Tetragonal NbCu2Ir from first principles

NbCu2Ir was built from NbRu2Ir (P4/mmm; itself made from NbRu3 by substitution) by replacing Ru by Cu.

Method
We optimised the atoms and lattice with plane-wave PBEsol, keeping the symmetry. For comparison we relaxed it with the machine-learned potential PET-MAD-S 1.6.

Computing times, on virtual CPUs of a shared Intel Xeon (Granite Rapids) server
Method | k-points | One run
PBEsol | 9×9×9 | 29 s on 1 CPU
r2SCAN | 9×9×9 | 93 s on 1 CPU
PET-MAD-S 1.6 | n/a | under 1 s on 1 CPU
One run is the wall time to compute the 4-atom cell from scratch, at fixed geometry with those k-points, plus any analysis of its bands, orbitals and charges, which differs between methods.

The plasma energy is the unscreened one, from the bands' slopes on the Fermi surface, which was sampled on a fine grid of its own, and not on the k-mesh. It is not the plasmon's energy, which is shifted by transitions between bands. Among metals that have been measured, Drude fits to optical data mostly come within 10% of such values for simple and noble metals. They are up to about 40% lower for transition metals and their compounds, and lower still for strongly correlated ones. The mean over directions is a root mean square, and can be far from the value in any one direction: here the values in the basal plane and along c differ by a factor of up to 1.6. Spin-orbit coupling can matter with Ir: in tests on metals with 5d elements, it lowered the plasma energy by 5% typically and 17% at most. The resistivity is only the part that phonons cause in a perfect, ordered crystal, by the Boltzmann equation with harmonic phonons and no thermal expansion. In tests, half of 39 compounds measured 1.2 to 2 times PBEsol's, in part from their defects. A third measured more, carbides often several times as much, and a few somewhat less. Spin-orbit coupling is left out, and can matter with Ir: in tests with Ta, W, Re, Ir and Pt, leaving it out put the resistivity 4 to 36% low. With a mean free path under about 3 nm a real metal's resistivity begins to saturate. That is left out, and may be why PBEsol puts titanium's and vanadium's about 25% high. The mean over directions is the inverse of the mean conductivity, and is near a polycrystal's value.

Structure
The crystal is tetragonal (P4/mmm). Its primitive cell in fractional coordinates:
a, b, c = 3.706, 3.706, 3.993 Å; α, β, γ = 90°, 90°, 90°
Nb 0 0 0
Cu 0 0.5 0.5
Cu 0.5 0 0.5
Ir 0.5 0.5 0

Properties
Formation energy (eV/atom): PBEsol gives −0.020, PET-MAD-S 1.6 gives −0.062
Volume per atom (Å³): PBEsol gives 13.71, PET-MAD-S 1.6 gives 14.08
Resistivity from phonons at 300 K (mean over directions), in μΩ cm: PBEsol gives 32.3
Drude plasma energy (mean over directions), in eV: PBEsol gives 5.50

It has no band gap in PBEsol.

Stability
At 0 K, PBEsol finds no imaginary vibration in a supercell of 108 atoms, though PET-MAD-S 1.6 finds it unstable, with imaginary vibration in a supercell of 32 atoms (down to 63i cm⁻¹).